Crystal record: K2PtO2 (Cmc21)

This crystal was built from Na2PtS2 (Cmc21) by replacing Na by K, then replacing S by O.

Method
r2SCAN: meta-GGA DFT (our DFT code), gave the structure
HSE06: hybrid DFT (VASP), at the r2SCAN geometry
PBEsol: plane-wave DFT (our DFT code), relaxed for itself
PBE0-1/3+SOC: hybrid DFT (our DFT code), at the r2SCAN geometry

Computing times, on virtual CPUs of a shared AMD EPYC server
Method | k-points | One run
r2SCAN (our DFT code) | 7×7×2 | 60 s on 1 CPU
PBEsol (our DFT code) | 7×7×2 | 42 s on 1 CPU
TM (VASP) | 7×7×2 | not given
PBE0-1/3+SOC (our DFT code) | 4×4×1 | 5.5 min on 2 CPUs
HSE06 (VASP) | 4×4×1 | not given
One run is the wall time to compute the 10-atom cell from scratch, at fixed geometry with those k-points, plus any analysis of its bands, orbitals and charges, which differs between methods.

PBE0-1/3 is a global hybrid on PBE, with a third of exact exchange in place of PBE0's quarter. PBE0-1/3 typically makes a semiconductor's gap 1.1 eV too wide.

Structure
The crystal is orthorhombic (Cmc21). Its primitive cell in POSCAR format:
K2PtO2
1.0
1.5954 -5.5137 0
1.5954 5.5137 0
0 0 9.5181
K O Pt
4 4 2
Direct
0.8936 0.1064 0.0285
0.1064 0.8936 0.5285
0.6498 0.3502 0.2062
0.3502 0.6498 0.7062
0.9745 0.0255 0.2885
0.0255 0.9745 0.7885
0.7891 0.2109 0.4596
0.2109 0.7891 0.9596
0.6196 0.3804 0.8709
0.3804 0.6196 0.3709

Pt has 4 O at 2.06 to 2.07 Å.

Stability
At 0 K, r2SCAN finds no imaginary vibration at the zone centre, though the machine-learned potential SevenNet-0 finds a vibration that is very soft or unstable.

Properties
Property | Method and value
Band gap (eV) | r2SCAN gives 2.18, HSE06 gives 3.51, PBEsol gives 1.73, PBE0-1/3+SOC gives 5.10
Formation energy (eV/atom) | r2SCAN gives −1.207, PBEsol gives −1.082
Volume per atom (Å³) | r2SCAN gives 16.74, PBEsol gives 16.53
Mean static permittivity | r2SCAN gives 8.1, PBEsol gives 8.8
Bulk modulus (GPa) | PBEsol gives 62
Mean electronic permittivity | r2SCAN gives 3.93, PBEsol gives 4.26
Shear modulus (GPa) | PBEsol gives 19
Debye temperature from elasticity (K) | PBEsol gives 233

In r2SCAN the valence edge is mainly O p and Pt d; the conduction edge is mainly Pt d and O p.